Magnetic moments of BaMnGe2O7 (Cmcm)

The starting structure is that of SrTiSi2O7 (Cmcm), with Ti replaced by Mn, Si replaced by Ge, and Sr replaced by Ba.

VASP relaxed the atoms and the lattice in PBE+U, with PBE PAW potentials (O, Mn_pv, Ge_d, Ba_sv_GW), a 520 eV cutoff, Gaussian smearing of 0.05 eV, U = 3.9 eV on Mn d and 4×4×3 k-points along the computed cell's own vectors. r2SCAN was run once at that geometry, with no U, from the same starting spins. The spins are collinear and spin–orbit coupling is left out, so no moment has an orbital part. An atom's moment is the part within a sphere round it, so the atoms' moments needn't add up to the cell's. In a test, such moments on V to Ni lay typically 0.2 to 0.4 μB from measured ordered moments. In a test, a search of spin orders like the one below ended with antiparallel spins for three in four known antiferromagnets, and with parallel ones for seven in eight ferromagnets.

Computing times, on virtual CPUs of a shared Intel Xeon server
Method | k-points | Work | Runs | Total CPU time
PBE+U (VASP) | 4×4×3 | 1 cell of 22 atoms, relaxed | 5 | 3.8 h
r2SCAN (VASP) | 4×4×3 | 1 cell of 22 atoms, fixed geometry | 1 | 2 h
A total includes any relaxation, mostly from another method's geometry, and further runs for band edges, spin states, other properties or references, whose cells and meshes can differ.

The PBE+U formation energy is against the pure elements, each relaxed by the same method but with no U on Mn. It includes the fitted corrections of Wang et al. (2021) that the Materials Project uses: −0.687 eV for each O and −1.668 eV for each Mn. In a test on known compounds, such values lay typically 0.05 eV per atom from measured enthalpies, and over 0.18 in one case of ten. It doesn't show whether the crystal is stable against other compounds.

The crystal is orthorhombic (Cmcm). Its 22-atom cell in POSCAR format:
BaMnGe2O7
1.0
2.7576 -8.1154 0
2.7576 8.1154 0
0 0 7.3747
O Mn Ge Ba
14 2 4 2
Direct
0.6421 0.3579 0.75
0.0207 0.9793 0.25
0.3946 0.0844 0.0671
0.3946 0.0844 0.4329
0.0844 0.3946 0.9329
0.3579 0.6421 0.25
0.6054 0.9156 0.9329
0.9156 0.6054 0.0671
0.5 0.5 0.5
0.6054 0.9156 0.5671
0.9156 0.6054 0.4329
0.9793 0.0207 0.75
0.0844 0.3946 0.5671
0.5 0.5 0
0.1238 0.8762 0.25
0.8762 0.1238 0.75
0.3946 0.6054 0.4824
0.3946 0.6054 0.0176
0.6054 0.3946 0.9824
0.6054 0.3946 0.5176
0.2073 0.7927 0.75
0.7927 0.2073 0.25

Spin moments in μB, in the same order of atoms:
PBE+U: 0.00 0.16 −0.02 −0.02 0.02 0.00 0.02 −0.02 0.00 0.02 −0.02 −0.16 0.02 0.00 2.75 −2.75 −0.01 −0.01 0.01 0.01 0.00 0.00
r2SCAN: 0.00 0.30 0.00 0.00 0.00 0.00 0.00 0.00 0.00 0.00 0.00 −0.30 0.00 0.00 2.52 −2.52 −0.02 −0.02 0.02 0.02 0.00 0.00

Property | Method and value
Net spin moment of the 22-atom cell | PBE+U gives 0.00 μB, r2SCAN gives 0.00 μB
Formation energy | PBE+U gives −2.173 eV/atom
Volume | PBE+U gives 15.00 Å³ per atom

In PBE+U the state given has antiparallel spins that cancel, and a gap at the computed k-points. Its spins started with sizes of 5 μB on Mn. The crystal was first relaxed from a start with parallel spins, and one other pattern of signs was then tried at that geometry. That lay 2 meV per atom of Mn below the first state, so it was relaxed in its turn and is the one given. The first had parallel spins, with a net moment of 6.00 μB for this cell. So small a difference leaves the true order open. The relaxation kept the symmetry of the atoms and their starting spins. Any distortions of under 0.02 Å were then averaged out.